Crystal record: AgNiAsCl (R3m)

The starting structure is that of AgNiSe2 (R3m), with Se replaced by equal parts of As and Cl in one ordered arrangement.

The geometry is from PBE (VASP, 450 eV cutoff) under symmetry constraints. Values from the machine-learned potential PET-OMat-S follow a separate relaxation.

Computing times, on virtual CPUs of a shared server
Method | k-points | One run
PBE (VASP) | 12×12×12 | 2.2 min on 1 CPU
PET-OMat-S | n/a | under 1 s on 1 CPU
One run is the wall time to compute the 4-atom cell from scratch, at fixed geometry with those k-points, plus any analysis of its bands, orbitals and charges, which differs between methods.

A machine-learned potential finds that this structure, once disturbed, distorts and gains at least 6 meV per atom. The density of states is a broadened average over interpolated bands, and can be 20% or more from the value at the Fermi level itself. The properties listed below are for a state with no moment on Ni. The Fermi velocity is from interpolated bands, which at times puts it 10 to 20% too low. The k-mesh alone can make changes of about 3% in the density of states, so its trend here is hardly resolved.

Property | Method and value
Formation energy (eV/atom) | PBE gives −0.151, PET-OMat-S gives −0.216
Volume per atom (Å³) | PBE gives 18.67, PET-OMat-S gives 18.52
Bulk modulus (GPa) | PET-OMat-S gives 61
Density of states at E_F (states/eV per atom) | PBE gives 0.63
Mean Fermi velocity (10⁵ m/s) | PBE gives 3.2

It has no band gap in PBE, and the states at the Fermi level are mainly Ni d.

At 0 K, PET-OMat-S finds it unstable, with imaginary vibration in a supercell of 64 atoms (down to 32i cm⁻¹).

The crystal is trigonal (R3m). Its primitive cell in fractional coordinates:
a, b, c = 3.422, 3.422, 7.625 Å; α, β, γ = 102.97°, 102.97°, 60°
Cl 0.2667 0.2667 0.8001
Ni 0.0004 0.0004 0.0013
As 0.7274 0.7274 0.1822
Ag 0.1495 0.1495 0.4484